Relaxed structures: Pt2NiZn

One point defect at a time was put into Pt2NiZn: Zn vacancy; H interstitial. The perfect cell has 32 atoms. Its lattice was held, and the atoms relaxed.

A neutral Zn vacancy in Pt2NiZn (P4/mmm), 32-atom cell, spin-polarized, relaxed in r2SCAN:
{"group": "I4/mmm", "cell": {"a": 7.831, "c": 14.113}, "sites": [["Ni", "8f", 0.25, 0.25, 0.25], ["Ni", "8h", 0.2464, 0.2464, 0.5], ["Pt", "16n", 0, 0.2467, 0.3766], ["Pt", "16n", 0, 0.2504, 0.1241], ["Zn", "2a", 0, 0, 0], ["Zn", "4c", 0, 0.5, 0], ["Zn", "4d", 0, 0.5, 0.25], ["Zn", "4e", 0, 0, 0.2502]]}

A neutral Zn vacancy in Pt2NiZn (P4/mmm), 32-atom cell, spin-polarized, relaxed in PBEsol:
{"group": "I4/mmm", "cell": {"a": 7.775, "c": 14.124}, "sites": [["Ni", "8f", 0.25, 0.25, 0.25], ["Ni", "8h", 0.2474, 0.2474, 0.5], ["Pt", "16n", 0, 0.2459, 0.3772], ["Pt", "16n", 0, 0.2509, 0.1243], ["Zn", "2a", 0, 0, 0], ["Zn", "4c", 0, 0.5, 0], ["Zn", "4d", 0, 0.5, 0.25], ["Zn", "4e", 0, 0, 0.25]]}

A neutral H interstitial in Pt2NiZn (P4/mmm), 32-atom cell, spin-polarized, relaxed in r2SCAN:
{"group": "Imm2", "cell": {"a": 7.831, "b": 14.113, "c": 7.831}, "sites": [["H", "2a", 0, 0, 0.1983], ["Ni", "2a", 0, 0, 0.5], ["Ni", "2a", 0, 0, 0.9834], ["Ni", "2b", 0, 0.5, 0.4945], ["Ni", "2b", 0, 0.5, 0.9939], ["Ni", "4d", 0, 0.2497, 0.4911], ["Ni", "4d", 0, 0.2499, 0.9956], ["Pt", "4d", 0, 0.1249, 0.2447], ["Pt", "4d", 0, 0.1272, 0.7432], ["Pt", "4d", 0, 0.371, 0.7436], ["Pt", "4d", 0, 0.3761, 0.2439], ["Pt", "8e", 0.2494, 0.3751, 0.9943], ["Pt", "8e", 0.2495, 0.3745, 0.4935], ["Zn", "4c", 0.2347, 0.5, 0.7453], ["Zn", "4c", 0.2483, 0, 0.7443], ["Zn", "8e", 0.2477, 0.2503, 0.2438]]}

A neutral H interstitial in Pt2NiZn (P4/mmm), 32-atom cell, spin-polarized, relaxed in PBEsol:
{"group": "Imm2", "cell": {"a": 7.775, "b": 14.124, "c": 7.775}, "sites": [["H", "2a", 0, 0, 0.1985], ["Ni", "2a", 0, 0, 0.4996], ["Ni", "2a", 0, 0, 0.9831], ["Ni", "2b", 0, 0.5, 0.4945], ["Ni", "2b", 0, 0.5, 0.9938], ["Ni", "4d", 0, 0.2497, 0.9953], ["Ni", "4d", 0, 0.25, 0.4917], ["Pt", "4d", 0, 0.1252, 0.2447], ["Pt", "4d", 0, 0.1273, 0.7431], ["Pt", "4d", 0, 0.3712, 0.7439], ["Pt", "4d", 0, 0.3761, 0.2439], ["Pt", "8e", 0.2495, 0.3748, 0.4935], ["Pt", "8e", 0.2496, 0.3749, 0.9943], ["Zn", "4c", 0.2355, 0.5, 0.7455], ["Zn", "4c", 0.2484, 0, 0.7438], ["Zn", "8e", 0.2477, 0.2503, 0.2439]]}
